Monoclinic Tl2BiSbS4 from first principles

The starting structure is that of TlBiSe2 (R-3m), with Se replaced by S and half of the Bi replaced by Sb in one ordered arrangement.

How was it computed?
Structure relaxed by PBEsol in the program VASP. Also run on that structure: the hybrid HSE06 (PySCF) and r2SCAN (VASP). Relaxed separately: the machine-learned potential PET-OMAD-S.

Computing times, on virtual CPUs of a shared server
Method | k-points | One run
PBEsol (VASP) | 7×7×4 | not given
r2SCAN (VASP) | 7×7×4 | not given
HSE06 (PySCF) | 4×4×2 | 3.6 h on 1 CPU
PET-OMAD-S | n/a | under 1 s on 1 CPU
One run is the wall time to compute the 8-atom cell from scratch, at fixed geometry with those k-points, plus any analysis of its bands, orbitals and charges, which differs between methods.

Spin-orbit coupling is left out of the properties listed below, though the crystal holds Bi and Tl. The formation energy's elemental references include the S8 molecule.

Where are the atoms?
The crystal is monoclinic (C2/m). Its primitive cell in fractional coordinates:
a, b, c = 7.589, 7.589, 6.991 Å; α, β, γ = 98.83°, 98.83°, 30.84°
S 0.1058 0.1058 0.3755
S 0.3924 0.3924 0.138
S 0.6076 0.6076 0.862
S 0.8942 0.8942 0.6245
Sb 0.5 0.5 0.5
Tl 0.7474 0.7474 0.25
Tl 0.2526 0.2526 0.75
Bi 0 0 0

Tl has 6 S at 3.11 to 3.13 Å; Bi has 6 S at 2.82 to 2.83 Å; Sb has 6 S at 2.76 to 2.77 Å.

What does the calculation predict?
Property | Method and value
Band gap (eV) | PBEsol gives 0.00, HSE06 gives 0.41, r2SCAN gives 0.26
Formation energy (eV/atom) | PBEsol gives −0.382, PET-OMAD-S gives −0.386
Volume per atom (Å³) | PBEsol gives 25.47, PET-OMAD-S gives 25.39
Bulk modulus (GPa) | PBEsol gives 48, PET-OMAD-S gives 44
Shear modulus (GPa) | PBEsol gives 25, PET-OMAD-S gives 22
Highest TO phonon at Γ (cm⁻¹) | PBEsol gives 239, PET-OMAD-S gives 238

It has no band gap in PBEsol.

What is known of its stability?
At 0 K, PBEsol finds no imaginary vibration at the zone centre.